Relaxed structures: Nb6WC2N5

Biaxial strain was applied to Nb6WC2N5 in the (0001) plane. Positive strain is tensile. The atoms and the rest of the lattice relaxed, so that the only stress is the imposed one.

Nb6WC2N5 (P3m1), +0.5% biaxial strain in the (0001) plane, relaxed in PBEsol (VASP):
{"group": "P3m1", "cell": {"a": 2.961, "c": 19.917}, "sites": [["C", "1c", "2/3", "1/3", 0.2863], ["C", "1c", "2/3", "1/3", 0.9986], ["N", "1c", "2/3", "1/3", 0.1425], ["N", "1c", "2/3", "1/3", 0.4314], ["N", "1c", "2/3", "1/3", 0.5732], ["N", "1c", "2/3", "1/3", 0.7165], ["N", "1c", "2/3", "1/3", 0.8513], ["Nb", "1a", 0, 0, 0.0709], ["Nb", "1a", 0, 0, 0.2148], ["Nb", "1a", 0, 0, 0.3568], ["Nb", "1a", 0, 0, 0.5004], ["Nb", "1a", 0, 0, 0.6433], ["Nb", "1a", 0, 0, 0.9288], ["W", "1a", 0, 0, 0.7853]]}

Nb6WC2N5 (P3m1), +1% biaxial strain in the (0001) plane, relaxed in PBEsol (VASP):
{"group": "P3m1", "cell": {"a": 2.976, "c": 19.879}, "sites": [["C", "1c", "2/3", "1/3", 0.2863], ["C", "1c", "2/3", "1/3", 0.9985], ["N", "1c", "2/3", "1/3", 0.1425], ["N", "1c", "2/3", "1/3", 0.4314], ["N", "1c", "2/3", "1/3", 0.5732], ["N", "1c", "2/3", "1/3", 0.7165], ["N", "1c", "2/3", "1/3", 0.8513], ["Nb", "1a", 0, 0, 0.0709], ["Nb", "1a", 0, 0, 0.2148], ["Nb", "1a", 0, 0, 0.3568], ["Nb", "1a", 0, 0, 0.5005], ["Nb", "1a", 0, 0, 0.6434], ["Nb", "1a", 0, 0, 0.9287], ["W", "1a", 0, 0, 0.7853]]}

Nb6WC2N5 (P3m1), +1.5% biaxial strain in the (0001) plane, relaxed in PBEsol (VASP):
{"group": "P3m1", "cell": {"a": 2.991, "c": 19.844}, "sites": [["C", "1c", "2/3", "1/3", 0.2863], ["C", "1c", "2/3", "1/3", 0.9985], ["N", "1c", "2/3", "1/3", 0.1424], ["N", "1c", "2/3", "1/3", 0.4314], ["N", "1c", "2/3", "1/3", 0.5733], ["N", "1c", "2/3", "1/3", 0.7165], ["N", "1c", "2/3", "1/3", 0.8513], ["Nb", "1a", 0, 0, 0.0708], ["Nb", "1a", 0, 0, 0.2148], ["Nb", "1a", 0, 0, 0.3568], ["Nb", "1a", 0, 0, 0.5005], ["Nb", "1a", 0, 0, 0.6434], ["Nb", "1a", 0, 0, 0.9286], ["W", "1a", 0, 0, 0.7853]]}

Nb6WC2N5 (P3m1), +1.5% biaxial strain in the (0001) plane, other dimensions held, relaxed in PBEsol (VASP):
{"group": "P3m1", "cell": {"a": 2.991, "c": 19.956}, "sites": [["C", "1c", "2/3", "1/3", 0.2863], ["C", "1c", "2/3", "1/3", 0.9985], ["N", "1c", "2/3", "1/3", 0.1425], ["N", "1c", "2/3", "1/3", 0.4315], ["N", "1c", "2/3", "1/3", 0.5733], ["N", "1c", "2/3", "1/3", 0.7166], ["N", "1c", "2/3", "1/3", 0.851], ["Nb", "1a", 0, 0, 0.0709], ["Nb", "1a", 0, 0, 0.2149], ["Nb", "1a", 0, 0, 0.3567], ["Nb", "1a", 0, 0, 0.5005], ["Nb", "1a", 0, 0, 0.6434], ["Nb", "1a", 0, 0, 0.9288], ["W", "1a", 0, 0, 0.7853]]}
